Relaxed structures: HfZr3Se8

In HfZr3Se8, every Zr atom was replaced by V, Sn or W. Each began in the structure of HfZr3Se8, and the atoms and the lattice relaxed within its symmetry.

HfZr3Se8 (P1), relaxed in PBEsol (VASP):
12
Lattice="6.276 0.003 0.071 0.0027 6.6668 -0.0043 -1.0058 -0.0051 6.4712" pbc="T T T"
Se 2.616 4.843 0.029
Se 3.646 1.828 0.057
Hf 1.624 0.406 1.286
Se 5.56 5.832 1.313
Se 0.24 2.483 1.988
Zr 4.154 3.747 2.009
Se 2.106 5.178 3.25
Se 3.154 1.485 3.268
Zr 1.136 2.927 4.526
Se 5.039 4.167 4.551
Se -0.272 0.837 5.243
Zr 3.641 6.261 5.238

HfZr3Se8 (P1), relaxed in PBE (CP2K):
12
Lattice="6.4664 0.0046 0.0284 0.0044 6.7439 -0.0046 -1.0818 -0.0056 6.6073" pbc="T T T"
Se 3.708 1.813 0.062
Se 5.76 5.849 1.241
Hf 1.642 0.419 1.319
Zr 4.288 3.803 1.998
Se 0.198 2.455 2.089
Se 3.177 1.537 3.336
Se 2.196 5.203 3.27
Se 5.198 4.269 4.547
Zr 1.121 2.949 4.631
Zr 3.735 6.325 5.293
Se -0.354 0.9 5.41
Se 1.663 4.934 6.592

HfV3Se8 (P1), spin-polarized, relaxed in PBE (CP2K):
12
Lattice="6.2847 -0.0087 -0.0348 -0.0095 6.3082 -0.0183 -1.116 -0.0164 6.4761" pbc="T T T"
Se 3.555 1.704 0.026
Se 5.59 5.23 0.926
Hf 1.608 0.338 1.354
V 4.114 3.509 1.9
Se 0.015 2.19 2.214
Se 2.225 4.74 3.201
Se 2.98 1.513 3.373
Se 5.093 4.182 4.155
V 0.972 2.772 4.514
V 3.645 5.921 5.131
Se -0.491 1.001 5.423
Se 1.649 4.598 6.321

HfSn3Se8 (P1), relaxed in PBEsol (VASP):
12
Lattice="6.662 0.48 0.3385 0.4971 6.7421 0.6478 -0.8093 0.5478 6.5708" pbc="T T T"
Se 3.557 5.248 0.872
Hf 1.687 0.544 1.388
Se 0.622 2.984 1.818
Se 6.422 6.777 2.429
Sn 4.888 4.453 3.038
Se 3.557 1.787 3.252
Se 2.599 5.687 4.125
Sn 1.469 3.276 4.361
Se 0.122 1.114 5.381
Se 5.696 4.734 5.59
Sn 4.764 7.34 6.404
Se 2.715 2.676 6.686

HfSn3Se8 (P1), relaxed in PBE (CP2K):
12
Lattice="6.9948 0.6907 0.3261 0.7239 6.8465 0.6152 -0.8506 0.4795 6.7612" pbc="T T T"
Se 4.104 5.501 0.869
Hf 1.783 0.579 1.335
Se 0.636 2.991 1.911
Se 7.12 7.087 2.427
Sn 5.054 4.393 3.133
Se 3.764 1.865 3.346
Se 2.838 5.807 4.157
Sn 1.565 3.373 4.439
Se 0.183 1.109 5.493
Se 6.089 4.99 5.615
Sn 5.321 7.638 6.638
Se 2.754 2.768 6.852

HfW3Se8 (P1), relaxed in PBE (CP2K):
12
Lattice="6.0258 0.0691 0.2196 0.0762 6.824 -0.0921 -0.8005 -0.0987 5.9696" pbc="T T T"
Se 2.751 4.849 0.068
Hf 1.446 0.378 1.03
Se 5.257 6.04 1.485
Se 0.223 2.739 1.63
W 3.769 3.64 2.308
Se 3.13 1.334 3.03
Se 2.23 5.439 3.17
W 1.503 3.131 3.807
Se 5.035 4.172 4.438
Se -0.015 0.675 4.523
W 3.864 6.454 5.113
Se 2.617 1.914 5.98

HfV3Se8 (P1), held on the lattice of HfZr3Se8, spin-polarized, relaxed in PBEsol (VASP):
12
Lattice="6.2736 0.003 0.0714 0.0027 6.6677 -0.0044 -1.005 -0.0052 6.4717" pbc="T T T"
Se 3.486 1.882 0.141
Se 5.608 5.552 0.984
Hf 1.616 0.375 1.394
V 4.212 3.769 1.951
Se 0.064 2.319 2.277
Se 2.346 5.03 3.217
Se 2.953 1.558 3.469
Se 5.166 4.425 4.214
V 1.003 2.913 4.578
V 3.763 6.232 5.177
Se -0.407 1.061 5.466
Se 1.818 4.878 6.364

HfV3Se8 (P1), held on the lattice of HfZr3Se8, spin-polarized, relaxed in PBE (CP2K):
12
Lattice="6.4657 0.0044 0.0287 0.0042 6.7434 -0.0041 -1.0814 -0.005 6.6098" pbc="T T T"
Se 3.548 1.913 0.178
Se 5.821 5.585 0.934
Hf 1.656 0.389 1.424
V 4.35 3.839 1.937
Se 0.023 2.285 2.349
Se 2.421 5.072 3.211
Se 2.978 1.558 3.563
Se 5.315 4.509 4.237
V 0.985 2.934 4.668
V 3.854 6.282 5.238
Se -0.476 1.1 5.616
Se 1.857 4.99 6.451
